Relaxed structures: CaRhAl5

In CaRhAl5, every Al atom was replaced by Si, Zn or Sn. Each began in the structure of CaRhAl5, and the atoms and the lattice relaxed within its symmetry.

CaRhAl5 (P4/mmm), relaxed in OFR2 (VASP):
{"group": "P4/mmm", "cell": {"a": 4.269, "c": 6.865}, "sites": [["Al", "1c", 0.5, 0.5, 0], ["Al", "4i", 0, 0.5, 0.3042], ["Ca", "1a", 0, 0, 0], ["Rh", "1b", 0, 0, 0.5]]}

CaRhSi5 (P4/mmm), unstable to distortion according to a learned potential, relaxed in LDA (VASP):
{"group": "P4/mmm", "cell": {"a": 4.131, "c": 6.59}, "sites": [["Ca", "1a", 0, 0, 0], ["Rh", "1b", 0, 0, 0.5], ["Si", "1c", 0.5, 0.5, 0], ["Si", "4i", 0, 0.5, 0.3011]]}

CaRhSi5 (P4/mmm), unstable to distortion according to a learned potential, relaxed in r2SCAN (our DFT code):
{"group": "P4/mmm", "cell": {"a": 4.177, "c": 6.707}, "sites": [["Ca", "1a", 0, 0, 0], ["Rh", "1b", 0, 0, 0.5], ["Si", "1c", 0.5, 0.5, 0], ["Si", "4i", 0, 0.5, 0.3048]]}

CaRhSi5 (P4/mmm), unstable to distortion according to a learned potential, relaxed in HSE06 (our DFT code):
{"group": "P4/mmm", "cell": {"a": 4.139, "c": 6.753}, "sites": [["Ca", "1a", 0, 0, 0], ["Rh", "1b", 0, 0, 0.5], ["Si", "1c", 0.5, 0.5, 0], ["Si", "4i", 0, 0.5, 0.3062]]}

CaRhZn5 (P4/mmm), unstable to distortion according to a learned potential, relaxed in LDA (VASP):
{"group": "P4/mmm", "cell": {"a": 4.234, "c": 6.65}, "sites": [["Ca", "1a", 0, 0, 0], ["Rh", "1b", 0, 0, 0.5], ["Zn", "1c", 0.5, 0.5, 0], ["Zn", "4i", 0, 0.5, 0.3023]]}

CaRhZn5 (P4/mmm), unstable to distortion according to a learned potential, relaxed in r2SCAN (our DFT code):
{"group": "P4/mmm", "cell": {"a": 4.307, "c": 6.824}, "sites": [["Ca", "1a", 0, 0, 0], ["Rh", "1b", 0, 0, 0.5], ["Zn", "1c", 0.5, 0.5, 0], ["Zn", "4i", 0, 0.5, 0.3066]]}

CaRhZn5 (P4/mmm), unstable to distortion according to a learned potential, relaxed in HSE06 (our DFT code):
{"group": "P4/mmm", "cell": {"a": 4.36, "c": 6.907}, "sites": [["Ca", "1a", 0, 0, 0], ["Rh", "1b", 0, 0, 0.5], ["Zn", "1c", 0.5, 0.5, 0], ["Zn", "4i", 0, 0.5, 0.3091]]}

CaRhSn5 (P4/mmm), relaxed in LDA (VASP):
{"group": "P4/mmm", "cell": {"a": 4.604, "c": 7.629}, "sites": [["Ca", "1a", 0, 0, 0], ["Rh", "1b", 0, 0, 0.5], ["Sn", "1c", 0.5, 0.5, 0], ["Sn", "4i", 0, 0.5, 0.3029]]}

CaRhSn5 (P4/mmm), relaxed in r2SCAN (our DFT code):
{"group": "P4/mmm", "cell": {"a": 4.674, "c": 7.782}, "sites": [["Ca", "1a", 0, 0, 0], ["Rh", "1b", 0, 0, 0.5], ["Sn", "1c", 0.5, 0.5, 0], ["Sn", "4i", 0, 0.5, 0.3052]]}

CaRhSn5 (P4/mmm), relaxed in OFR2 (VASP):
{"group": "P4/mmm", "cell": {"a": 4.641, "c": 7.707}, "sites": [["Ca", "1a", 0, 0, 0], ["Rh", "1b", 0, 0, 0.5], ["Sn", "1c", 0.5, 0.5, 0], ["Sn", "4i", 0, 0.5, 0.304]]}

CaRhSn5 (P4/mmm), relaxed in HSE06 (our DFT code):
{"group": "P4/mmm", "cell": {"a": 4.648, "c": 7.833}, "sites": [["Ca", "1a", 0, 0, 0], ["Rh", "1b", 0, 0, 0.5], ["Sn", "1c", 0.5, 0.5, 0], ["Sn", "4i", 0, 0.5, 0.3072]]}

CaRhSi5 (P4/mmm), held on the lattice of CaRhAl5, relaxed in PBEsol (our DFT code):
{"group": "P4/mmm", "cell": {"a": 4.265, "c": 6.881}, "sites": [["Ca", "1a", 0, 0, 0], ["Rh", "1b", 0, 0, 0.5], ["Si", "1c", 0.5, 0.5, 0], ["Si", "4i", 0, 0.5, 0.309]]}

CaRhSi5 (P4/mmm), held on the lattice of CaRhAl5, relaxed in LDA (VASP):
{"group": "P4/mmm", "cell": {"a": 4.234, "c": 6.825}, "sites": [["Ca", "1a", 0, 0, 0], ["Rh", "1b", 0, 0, 0.5], ["Si", "1c", 0.5, 0.5, 0], ["Si", "4i", 0, 0.5, 0.3075]]}

CaRhSi5 (P4/mmm), held on the lattice of CaRhAl5, relaxed in r2SCAN (our DFT code):
{"group": "P4/mmm", "cell": {"a": 4.288, "c": 6.891}, "sites": [["Ca", "1a", 0, 0, 0], ["Rh", "1b", 0, 0, 0.5], ["Si", "1c", 0.5, 0.5, 0], ["Si", "4i", 0, 0.5, 0.311]]}

CaRhSi5 (P4/mmm), held on the lattice of CaRhAl5, relaxed in HSE06 (our DFT code):
{"group": "P4/mmm", "cell": {"a": 4.283, "c": 6.91}, "sites": [["Ca", "1a", 0, 0, 0], ["Rh", "1b", 0, 0, 0.5], ["Si", "1c", 0.5, 0.5, 0], ["Si", "4i", 0, 0.5, 0.3126]]}
